ZnCuSb2 (Amm2)

ZnCuSb2 was derived from AuCuSb2 (Amm2) by replacing Au by Zn.

Method
We optimised the atoms and lattice with plane-wave r2SCAN in our DFT code, keeping the symmetry. For comparison we relaxed it with PBEsol (our DFT code).

Computing times, on virtual CPUs of a shared AMD EPYC server
Method | k-points | One run
r2SCAN (our DFT code) | 8×9×9 | 93 s on 1 CPU
PBEsol (our DFT code) | 8×9×9 | 56 s on 1 CPU
MS-PBEl (VASP) | 8×9×9 | not given
r2SCAN+SOC (our DFT code) | 8×9×9 | 2.9 min on 4 CPUs
HSE06 (our DFT code) | 7×7×7 | 66 s on 4 CPUs
HISS+SOC (our DFT code) | 7×7×7 | 2.8 min on 12 CPUs
One run is the wall time to compute the 4-atom cell from scratch, at fixed geometry with those k-points, plus any analysis of its bands, orbitals and charges, which differs between methods.

The plasma energy is the unscreened one, from the bands' slopes on the Fermi surface, which was sampled on a fine grid of its own, and not on the k-mesh. It is not the plasmon's energy, which is shifted by transitions between bands. Among metals that have been measured, Drude fits to optical data mostly come within 10% of such values for simple and noble metals. They are up to about 40% lower for transition metals and their compounds, and lower still for strongly correlated ones. The mean over directions is a root mean square. The resistivity is only the part that phonons cause in a perfect, ordered crystal, by the Boltzmann equation with harmonic phonons and no thermal expansion. In tests, half of 74 compounds measured 1.1 to 2 times r2SCAN's value, or 1.2 to 2.1 times PBEsol's, in part from their defects. A quarter measured more, carbides often several times as much, and a few about a third less than was computed. The mean over directions is the inverse of the mean conductivity, and is near a polycrystal's value.

Structure
Orthorhombic, Amm2 (No. 38), with a = 4.451 Å, b = 5.142 Å, c = 7.753 Å
Cu 2a (0, 0, 0.998)
Sb 2a (0, 0, 0.638), 2b (1/2, 0, 0.187)
Zn 2b (1/2, 0, 0.840)

Properties
Formation energy (eV/atom): r2SCAN gives 0.058, PBEsol gives 0.061
Volume per atom (Å³): r2SCAN gives 22.18, PBEsol gives 21.28
Resistivity from phonons at 300 K (mean over directions), in μΩ cm: r2SCAN gives 16.6, PBEsol gives 14.5
Drude plasma energy (mean over directions), in eV: r2SCAN gives 6.89, PBEsol gives 6.74

It has no band gap in r2SCAN. It has none in HSE06 or HISS+SOC either. Local-orbital LDA in the program SIESTA has no result, as it relaxes the parent to another structure.

Stability
At 0 K, r2SCAN finds no imaginary vibration in a supercell of 108 atoms. In r2SCAN it is unstable against its elements.